Relaxed structures: NiSi2

Shear strain was applied to NiSi2 between [001] and [110]. The strain is the decrease of the right angle between them, in hundredths of a radian. Only the atoms relaxed in the strained cells.

NiSi2 (Fm-3m), +0.75% shear strain between [001] and [110], relaxed in PBE (VASP):
{"group": "C2/m", "cell": {"a": 6.643, "b": 3.849, "c": 3.849, "beta": 124.98}, "sites": [["Ni", "2a", 0, 0, 0], ["Si", "4i", 0.25, 0.5, 0.2513]]}

NiSi2 (Fm-3m), +1.5% shear strain between [001] and [110], relaxed in PBE (VASP):
{"group": "C2/m", "cell": {"a": 6.619, "b": 3.849, "c": 3.849, "beta": 124.69}, "sites": [["Ni", "2a", 0, 0, 0], ["Si", "4i", 0.25, 0.5, 0.2525]]}

NiSi2 (Fm-3m), +2.25% shear strain between [001] and [110], relaxed in PBE (VASP):
{"group": "C2/m", "cell": {"a": 6.596, "b": 3.849, "c": 3.849, "beta": 124.4}, "sites": [["Ni", "2a", 0, 0, 0], ["Si", "4i", 0.25, 0.5, 0.2538]]}
